Relaxed structures: CrO3

In CrO3, one Cr atom in 8 was replaced by V, Nb or Mo. All runs used one cell of 32 atoms, in which the atoms and the lattice relaxed.

CrO3 (Ama2), relaxed in PBE+D3(BJ):
{"group": "Ama2", "cell": {"a": 5.743, "b": 8.529, "c": 4.809}, "sites": [["Cr", "4b", 0.25, 0.0997, 0.4933], ["O", "4a", 0, 0, 0.38], ["O", "4b", 0.25, 0.1136, 0.8196], ["O", "4b", 0.25, 0.2703, 0.3657]]}

V substituting for Cr in CrO3 (Ama2), 1 in 8, spin-polarized, relaxed in PBE+D3(BJ):
32
Lattice="-5.7765 0.0226 4.7187 -5.7765 -0.0226 -4.7187 0 -8.5874 -0.0401" pbc="T T T"
O -5.771 -4.343 -4.147
Cr -7.247 -7.709 -2.398
V -4.332 -0.841 -2.062
O -8.696 -0.019 -1.869
O -5.83 -8.481 -1.771
O -2.835 -8.481 -1.771
O -7.329 -6.236 -1.836
O -4.332 -5.176 -1.591
O -7.244 -3.366 -1.546
O -4.332 -2.336 -1.255
Cr -10.109 -5.164 0.018
Cr -4.332 -5.114 -0.016
Cr -7.231 -3.471 0.024
Cr -1.433 -3.471 0.024
O -4.332 -6.591 0.541
O -10.109 -6.643 0.581
O -8.67 -4.321 0.572
O -5.787 -4.318 0.559
O -2.878 -4.318 0.559
O -7.222 -2.009 0.619
O -1.443 -2.009 0.619
O -7.264 -7.618 0.749
O -1.4 -7.618 0.749
O -4.332 -0.841 0.658
O -10.109 -1.322 1.124
Cr -7.194 -7.687 2.321
Cr -4.332 -0.812 2.253
O -4.332 -2.29 2.805
O -5.745 0.004 2.849
O -7.112 -6.213 2.882
O -4.332 -5.203 3.165
O -7.198 -3.344 3.173

Nb substituting for Cr in CrO3 (Ama2), 1 in 8, spin-polarized, relaxed in PBE+D3(BJ):
32
Lattice="-5.8418 -0.0007 4.7126 -5.8418 0.0007 -4.7126 0 -8.6241 0.0019" pbc="T T T"
O -5.842 -4.337 -4.001
Cr -7.392 -7.687 -2.42
Nb -4.381 -0.868 -2.013
O -8.831 -0.011 -1.994
O -6.007 -8.462 -1.755
O -2.755 -8.462 -1.755
O -7.519 -6.224 -1.838
O -4.381 -5.357 -1.498
O -7.391 -3.387 -1.436
O -4.381 -2.553 -1.281
Cr -4.381 -5.161 0.067
Cr -10.223 -5.14 0.138
Cr -7.319 -3.51 0.13
Cr -1.444 -3.51 0.13
O -4.381 -0.784 0.465
O -10.223 -6.649 0.617
O -5.854 -4.362 0.597
O -2.908 -4.362 0.597
O -7.346 -7.595 0.725
O -1.417 -7.595 0.725
O -4.381 -6.594 0.732
O -8.763 -4.337 0.711
O -7.266 -2.051 0.736
O -1.496 -2.051 0.736
O -10.223 -1.408 1.03
Cr -4.381 -0.807 2.077
Cr -7.212 -7.688 2.293
O -4.381 -2.297 2.579
O -5.774 -0.012 2.719
O -7.086 -6.225 2.874
O -4.381 -5.115 3.28
O -7.214 -3.387 3.277

Mo substituting for Cr in CrO3 (Ama2), 1 in 8, relaxed in PBE+D3(BJ):
32
Lattice="-5.8102 0.0351 4.7857 -5.8102 -0.0351 -4.7857 0 -8.5272 -0.0632" pbc="T T T"
O -5.811 -4.308 -4.142
Cr -7.33 -7.657 -2.478
Mo -4.358 -0.91 -2.38
O -5.907 -8.507 -1.916
O -2.808 -8.507 -1.916
O -7.36 -6.205 -1.861
O -8.747 -0.023 -1.897
O -4.358 -2.465 -1.695
O -4.358 -5.348 -1.495
O -7.331 -3.313 -1.503
Cr -10.168 -5.109 0.114
Cr -4.358 -5.104 0.06
Cr -7.281 -3.429 0.065
Cr -1.434 -3.429 0.065
O -8.714 -4.273 0.644
O -5.813 -4.254 0.559
O -2.902 -4.254 0.559
O -7.223 -7.5 0.738
O -1.492 -7.5 0.738
O -10.168 -6.579 0.703
O -7.266 -1.971 0.673
O -1.449 -1.971 0.673
O -10.168 -1.098 0.727
O -4.358 -0.819 0.699
O -4.358 -6.51 0.776
Cr -7.195 -7.622 2.308
Cr -4.358 -0.812 2.278
O -4.358 -2.303 2.789
O -7.166 -6.17 2.925
O -5.778 0.012 2.889
O -4.358 -5.165 3.332
O -7.194 -3.278 3.283
